Relaxed structures: Mo3Al2C

In Mo3Al2C, one C atom in 4 was replaced by O, P or Ge. All runs used one cell of 24 atoms, in which the atoms and the lattice relaxed.

Mo3Al2C (P4132), relaxed in r2SCAN+D3(BJ):
{"group": "P4_132", "cell": {"a": 6.825}, "sites": [["Al", "8c", 0.0666, 0.0666, 0.0666], ["C", "4a", 0.125, 0.625, 0.875], ["Mo", "12d", 0.0487, 0.875, 0.7013]]}

O substituting for C in Mo3Al2C (P4132), 1 in 4, relaxed in r2SCAN:
{"group": "R32", "cell": {"a": 9.725, "c": 11.795}, "sites": [["Al", "6c", 0, 0, 0.3066], ["Al", "18f", 0.0459, 0.5905, 0.3969], ["C", "9e", 0, 0.2486, 0.5], ["Mo", "9d", 0, 0.4296, 0], ["Mo", "9e", 0, 0.828, 0.5], ["Mo", "18f", 0.0442, 0.192, 0.1179], ["O", "3a", 0, 0, 0]]}

O substituting for C in Mo3Al2C (P4132), 1 in 4, relaxed in PBEsol:
{"group": "R32", "cell": {"a": 9.681, "c": 11.737}, "sites": [["Al", "6c", 0, 0, 0.3071], ["Al", "18f", 0.0458, 0.59, 0.3965], ["C", "9e", 0, 0.2485, 0.5], ["Mo", "9d", 0, 0.4295, 0], ["Mo", "9e", 0, 0.8283, 0.5], ["Mo", "18f", 0.0439, 0.1919, 0.1172], ["O", "3a", 0, 0, 0]]}

O substituting for C in Mo3Al2C (P4132), 1 in 4, relaxed in r2SCAN+D3(BJ):
{"group": "R32", "cell": {"a": 9.679, "c": 11.757}, "sites": [["Al", "6c", 0, 0, 0.3071], ["Al", "18f", 0.0454, 0.5899, 0.3968], ["C", "9e", 0, 0.2487, 0.5], ["Mo", "9d", 0, 0.4295, 0], ["Mo", "9e", 0, 0.8275, 0.5], ["Mo", "18f", 0.0452, 0.1918, 0.1181], ["O", "3a", 0, 0, 0]]}

P substituting for C in Mo3Al2C (P4132), 1 in 4, relaxed in r2SCAN:
{"group": "R32", "cell": {"a": 9.818, "c": 12.04}, "sites": [["Al", "6c", 0, 0, 0.307], ["Al", "18f", 0.0436, 0.5885, 0.3967], ["C", "9e", 0, 0.2394, 0.5], ["Mo", "9d", 0, 0.4252, 0], ["Mo", "9e", 0, 0.8281, 0.5], ["Mo", "18f", 0.0459, 0.1996, 0.1289], ["P", "3a", 0, 0, 0]]}

P substituting for C in Mo3Al2C (P4132), 1 in 4, relaxed in PBEsol:
{"group": "R32", "cell": {"a": 9.777, "c": 11.978}, "sites": [["Al", "6c", 0, 0, 0.3076], ["Al", "18f", 0.0431, 0.5875, 0.3962], ["C", "9e", 0, 0.2394, 0.5], ["Mo", "9d", 0, 0.4254, 0], ["Mo", "9e", 0, 0.8283, 0.5], ["Mo", "18f", 0.0456, 0.1999, 0.1286], ["P", "3a", 0, 0, 0]]}

P substituting for C in Mo3Al2C (P4132), 1 in 4, relaxed in r2SCAN+D3(BJ):
{"group": "R32", "cell": {"a": 9.774, "c": 11.992}, "sites": [["Al", "6c", 0, 0, 0.3075], ["Al", "18f", 0.0432, 0.5882, 0.3966], ["C", "9e", 0, 0.2394, 0.5], ["Mo", "9d", 0, 0.4253, 0], ["Mo", "9e", 0, 0.8276, 0.5], ["Mo", "18f", 0.0461, 0.1993, 0.129], ["P", "3a", 0, 0, 0]]}

Ge substituting for C in Mo3Al2C (P4132), 1 in 4, relaxed in r2SCAN:
{"group": "R32", "cell": {"a": 9.835, "c": 12.192}, "sites": [["Al", "6c", 0, 0, 0.3095], ["Al", "18f", 0.0387, 0.5838, 0.3961], ["C", "9e", 0, 0.2376, 0.5], ["Ge", "3a", 0, 0, 0], ["Mo", "9d", 0, 0.4261, 0], ["Mo", "9e", 0, 0.8289, 0.5], ["Mo", "18f", 0.0504, 0.2024, 0.1374]]}

Ge substituting for C in Mo3Al2C (P4132), 1 in 4, relaxed in PBEsol:
{"group": "R32", "cell": {"a": 9.796, "c": 12.121}, "sites": [["Al", "6c", 0, 0, 0.31], ["Al", "18f", 0.0383, 0.583, 0.3956], ["C", "9e", 0, 0.2375, 0.5], ["Ge", "3a", 0, 0, 0], ["Mo", "9d", 0, 0.4259, 0], ["Mo", "9e", 0, 0.8289, 0.5], ["Mo", "18f", 0.0501, 0.2026, 0.1368]]}

Ge substituting for C in Mo3Al2C (P4132), 1 in 4, relaxed in r2SCAN+D3(BJ):
{"group": "R32", "cell": {"a": 9.793, "c": 12.138}, "sites": [["Al", "6c", 0, 0, 0.3098], ["Al", "18f", 0.0385, 0.5837, 0.396], ["C", "9e", 0, 0.2376, 0.5], ["Ge", "3a", 0, 0, 0], ["Mo", "9d", 0, 0.426, 0], ["Mo", "9e", 0, 0.8283, 0.5], ["Mo", "18f", 0.0504, 0.2021, 0.137]]}
